Relaxed structures: Cd4Te3Se

In Cd4Te3Se, a fraction x of the Se atoms was replaced by S. Every composition used one cell of 16 atoms with 2 of these sites, and the atoms and the lattice relaxed.

Cd4Te3Se (P-43m), relaxed in LAK (VASP):
{"group": "P-43m", "cell": {"a": 6.584}, "sites": [["Cd", "4e", 0.2581, 0.2581, 0.7419], ["Se", "1b", 0.5, 0.5, 0.5], ["Te", "3d", 0, 0, 0.5]]}

Cd4Te3Se (P-43m), relaxed in PBE (CP2K):
{"group": "P-43m", "cell": {"a": 6.546}, "sites": [["Cd", "4e", 0.2588, 0.2588, 0.7412], ["Se", "1b", 0.5, 0.5, 0.5], ["Te", "3d", 0, 0, 0.5]]}

Cd8Te6SeS (F-43m), relaxed in LAK (VASP):
{"group": "F-43m", "cell": {"a": 13.101}, "sites": [["Cd", "16e", 0.1288, 0.1288, 0.1288], ["Cd", "16e", 0.1327, 0.1327, 0.6327], ["S", "4d", 0.25, 0.25, 0.75], ["Se", "4c", 0.25, 0.25, 0.25], ["Te", "24f", 0, 0, 0.2509]]}

Cd8Te6SeS (F-43m), relaxed in PBE (CP2K):
{"group": "F-43m", "cell": {"a": 13.025}, "sites": [["Cd", "16e", 0.1291, 0.1291, 0.1291], ["Cd", "16e", 0.1326, 0.1326, 0.6326], ["S", "4d", 0.25, 0.25, 0.75], ["Se", "4c", 0.25, 0.25, 0.25], ["Te", "24f", 0, 0, 0.2508]]}

Cd4Te3S (P-43m), relaxed in LAK (VASP):
{"group": "P-43m", "cell": {"a": 6.512}, "sites": [["Cd", "4e", 0.265, 0.265, 0.735], ["S", "1b", 0.5, 0.5, 0.5], ["Te", "3d", 0, 0, 0.5]]}
